Relaxed structures: K2CuAs

Biaxial strain was applied to K2CuAs in the (001) plane. Positive strain is tensile. Indices refer to the conventional cell of the ordered crystal (Cmcm). The atoms and the rest of the lattice relaxed, so that the only stress is the imposed one.

K2CuAs (Cmcm), -0.75% biaxial strain in the (001) plane, relaxed in PBE (VASP):
{"group": "Cmcm", "cell": {"a": 10.076, "b": 7.565, "c": 6.0}, "sites": [["As", "4c", 0, 0.2601, 0.25], ["Cu", "4b", 0, 0.5, 0], ["K", "8g", 0.1696, 0.1485, 0.75]]}

K2CuAs (Cmcm), -1.5% biaxial strain in the (001) plane, relaxed in PBE (VASP):
{"group": "Cmcm", "cell": {"a": 9.999, "b": 7.508, "c": 6.042}, "sites": [["As", "4c", 0, 0.2598, 0.75], ["Cu", "4b", 0, 0.5, 0], ["K", "8g", 0.1697, 0.1483, 0.25]]}

K2CuAs (Cmcm), -2.25% biaxial strain in the (001) plane, relaxed in PBE (VASP):
{"group": "Cmcm", "cell": {"a": 9.923, "b": 7.451, "c": 6.086}, "sites": [["As", "4c", 0, 0.2597, 0.25], ["Cu", "4b", 0, 0.5, 0], ["K", "8g", 0.1698, 0.1483, 0.75]]}

K2CuAs (Cmcm), -2.25% biaxial strain in the (001) plane, other dimensions held, relaxed in PBE (VASP):
{"group": "Cmcm", "cell": {"a": 9.923, "b": 7.451, "c": 5.96}, "sites": [["As", "4c", 0, 0.2568, 0.25], ["Cu", "4b", 0, 0.5, 0], ["K", "8g", 0.17, 0.1476, 0.75]]}
